Relaxed structures: CoNi3Si8

Shear strain was applied to CoNi3Si8 between [1-100] and [11-20]. The strain is the decrease of the right angle between them, in hundredths of a radian. Indices refer to the conventional cell of the ordered crystal (R-3m). On the cubic axes of the simpler crystal in which Co and Ni aren't told apart, [11-20] is of the type <110> and [1-100] is of the type <211>. Only the atoms relaxed in the strained cells.

CoNi3Si8 (R-3m), +1.12% shear strain between [1-100] and [11-20], relaxed in PBE (VASP) (doubtful: the result may have an error that comes from the set-up or the analysis):
{"group": "P-1", "cell": {"a": 3.806, "b": 3.825, "c": 12.687, "alpha": 81.39, "beta": 81.4, "gamma": 60.48}, "sites": [["Co", "1h", 0.5, 0.5, 0.5], ["Ni", "1a", 0, 0, 0], ["Ni", "2i", 0.25, 0.2507, 0.2497], ["Si", "2i", 0.0632, 0.0644, 0.8106], ["Si", "2i", 0.1862, 0.1848, 0.4413], ["Si", "2i", 0.3124, 0.3141, 0.0628], ["Si", "2i", 0.4391, 0.4371, 0.683]]}

CoNi3Si8 (R-3m), +2.25% shear strain between [1-100] and [11-20], relaxed in PBE (VASP) (doubtful: the result may have an error that comes from the set-up or the analysis):
{"group": "P-1", "cell": {"a": 3.788, "b": 3.825, "c": 12.686, "alpha": 81.44, "beta": 81.47, "gamma": 60.97}, "sites": [["Co", "1h", 0.5, 0.5, 0.5], ["Ni", "1a", 0, 0, 0], ["Ni", "2i", 0.2499, 0.2513, 0.2497], ["Si", "2i", 0.0633, 0.0658, 0.8106], ["Si", "2i", 0.1863, 0.1834, 0.4412], ["Si", "2i", 0.3123, 0.3159, 0.0628], ["Si", "2i", 0.4392, 0.4351, 0.6829]]}

CoNi3Si8 (R-3m), +3.38% shear strain between [1-100] and [11-20], relaxed in PBE (VASP) (doubtful: the result may have an error that comes from the set-up or the analysis):
{"group": "P-1", "cell": {"a": 3.769, "b": 3.825, "c": 12.684, "alpha": 81.5, "beta": 81.54, "gamma": 61.46}, "sites": [["Co", "1h", 0.5, 0.5, 0.5], ["Ni", "1a", 0, 0, 0], ["Ni", "2i", 0.2497, 0.2518, 0.2497], ["Si", "2i", 0.0633, 0.0672, 0.8107], ["Si", "2i", 0.1864, 0.182, 0.4411], ["Si", "2i", 0.3123, 0.3176, 0.0629], ["Si", "2i", 0.4394, 0.4333, 0.6829]]}
